Relaxed structures: LaOBr

In LaOBr, every La atom was replaced by Sc or Y. Each began in the structure of LaOBr, and the atoms and the lattice relaxed within its symmetry.

ScOBr (P4/nmm), unstable to distortion according to a learned potential, relaxed in r2SCAN (doubtful: two programs disagree under PBEsol):
{"group": "P4/nmm", "origin": 2, "cell": {"a": 3.609, "c": 8.636}, "sites": [["Br", "2c", 0.25, 0.25, 0.3114], ["O", "2a", 0.25, 0.75, 0], ["Sc", "2c", 0.25, 0.25, 0.8811]]}

ScOBr (P4/nmm), unstable to distortion according to a learned potential, relaxed in PBEsol (doubtful: two programs disagree under PBEsol):
{"group": "P4/nmm", "origin": 2, "cell": {"a": 3.578, "c": 8.579}, "sites": [["Br", "2c", 0.25, 0.25, 0.3115], ["O", "2a", 0.25, 0.75, 0], ["Sc", "2c", 0.25, 0.25, 0.8802]]}

YOBr (P4/nmm), relaxed in r2SCAN:
{"group": "P4/nmm", "origin": 2, "cell": {"a": 3.84, "c": 8.584}, "sites": [["Br", "2c", 0.25, 0.25, 0.3239], ["O", "2a", 0.25, 0.75, 0], ["Y", "2c", 0.25, 0.25, 0.8688]]}

YOBr (P4/nmm), held on the lattice of LaOBr, relaxed in r2SCAN:
{"group": "P4/nmm", "origin": 2, "cell": {"a": 4.141, "c": 7.654}, "sites": [["Br", "2c", 0.25, 0.25, 0.3363], ["O", "2a", 0.25, 0.75, 0], ["Y", "2c", 0.25, 0.25, 0.8715]]}

YOBr (P4/nmm), held on the lattice of LaOBr, relaxed in PBEsol:
{"group": "P4/nmm", "origin": 2, "cell": {"a": 4.111, "c": 7.358}, "sites": [["Br", "2c", 0.25, 0.25, 0.346], ["O", "2a", 0.25, 0.75, 0], ["Y", "2c", 0.25, 0.25, 0.866]]}
